Relaxed structures: Zr4AgIn

In Zr4AgIn, a fraction x of the Ag atoms was replaced by Au. Every composition used one cell of 12 atoms with 2 of these sites, and the atoms and the lattice relaxed.

Zr4AgIn (P2/m), relaxed in r2SCAN:
{"group": "P2/m", "cell": {"a": 4.334, "b": 4.352, "c": 7.257, "beta": 107.36}, "sites": [["Ag", "1a", 0, 0, 0], ["In", "1e", 0.5, 0.5, 0], ["Zr", "2m", 0.3328, 0, 0.6652], ["Zr", "2n", 0.1662, 0.5, 0.3318]]}

Zr4AgIn (P2/m), relaxed in PBEsol:
{"group": "P2/m", "cell": {"a": 4.26, "b": 4.277, "c": 7.211, "beta": 107.17}, "sites": [["Ag", "1a", 0, 0, 0], ["In", "1e", 0.5, 0.5, 0], ["Zr", "2m", 0.3326, 0, 0.6655], ["Zr", "2n", 0.1652, 0.5, 0.3309]]}

Zr4AgIn (P2/m), relaxed in HISS:
{"group": "P2/m", "cell": {"a": 4.367, "b": 4.381, "c": 7.248, "beta": 107.51}, "sites": [["Ag", "1a", 0, 0, 0], ["In", "1e", 0.5, 0.5, 0], ["Zr", "2m", 0.3309, 0, 0.661], ["Zr", "2n", 0.1682, 0.5, 0.3367]]}

Zr4AgIn (P2/m), relaxed in HSE06:
{"group": "P2/m", "cell": {"a": 4.358, "b": 4.375, "c": 7.249, "beta": 107.49}, "sites": [["Ag", "1a", 0, 0, 0], ["In", "1e", 0.5, 0.5, 0], ["Zr", "2m", 0.3305, 0, 0.6614], ["Zr", "2n", 0.1683, 0.5, 0.3363]]}

Zr8AgAuIn2 (C2/m), relaxed in PBEsol:
{"group": "C2/m", "cell": {"a": 8.535, "b": 8.568, "c": 7.167, "beta": 107.3}, "sites": [["Ag", "2b", 0, 0.5, 0], ["Au", "2a", 0, 0, 0], ["In", "4e", 0.25, 0.25, 0], ["Zr", "4i", 0.1663, 0, 0.6684], ["Zr", "4i", 0.1673, 0.5, 0.6666], ["Zr", "8j", 0.0823, 0.2494, 0.3296]]}

Zr8AgAuIn2 (C2/m), relaxed in HISS:
{"group": "C2/m", "cell": {"a": 8.752, "b": 8.748, "c": 7.189, "beta": 107.72}, "sites": [["Ag", "2b", 0, 0.5, 0], ["Au", "2a", 0, 0, 0], ["In", "4e", 0.25, 0.25, 0], ["Zr", "4i", 0.1652, 0, 0.6653], ["Zr", "4i", 0.1665, 0.5, 0.6626], ["Zr", "8j", 0.0837, 0.2491, 0.3347]]}

Zr8AgAuIn2 (C2/m), relaxed in HSE06:
{"group": "C2/m", "cell": {"a": 8.721, "b": 8.75, "c": 7.193, "beta": 107.63}, "sites": [["Ag", "2b", 0, 0.5, 0], ["Au", "2a", 0, 0, 0], ["In", "4e", 0.25, 0.25, 0], ["Zr", "4i", 0.1653, 0, 0.6655], ["Zr", "4i", 0.1666, 0.5, 0.663], ["Zr", "8j", 0.0836, 0.2492, 0.3345]]}

Zr4AuIn (P2/m), relaxed in r2SCAN:
{"group": "P2/m", "cell": {"a": 4.359, "b": 4.365, "c": 7.148, "beta": 107.72}, "sites": [["Au", "1a", 0, 0, 0], ["In", "1e", 0.5, 0.5, 0], ["Zr", "2m", 0.3353, 0, 0.6706], ["Zr", "2n", 0.1639, 0.5, 0.3286]]}

Zr4AuIn (P2/m), relaxed in PBEsol:
{"group": "P2/m", "cell": {"a": 4.275, "b": 4.288, "c": 7.13, "beta": 107.41}, "sites": [["Au", "1a", 0, 0, 0], ["In", "1e", 0.5, 0.5, 0], ["Zr", "2m", 0.3347, 0, 0.6695], ["Zr", "2n", 0.164, 0.5, 0.3285]]}

Zr4AuIn (P2/m), relaxed in HISS:
{"group": "P2/m", "cell": {"a": 4.381, "b": 4.373, "c": 7.135, "beta": 107.87}, "sites": [["Au", "1a", 0, 0, 0], ["In", "1e", 0.5, 0.5, 0], ["Zr", "2m", 0.3336, 0, 0.6669], ["Zr", "2n", 0.1667, 0.5, 0.3333]]}

Zr4AuIn (P2/m), relaxed in HSE06:
{"group": "P2/m", "cell": {"a": 4.365, "b": 4.373, "c": 7.146, "beta": 107.77}, "sites": [["Au", "1a", 0, 0, 0], ["In", "1e", 0.5, 0.5, 0], ["Zr", "2m", 0.3333, 0, 0.667], ["Zr", "2n", 0.1664, 0.5, 0.3331]]}
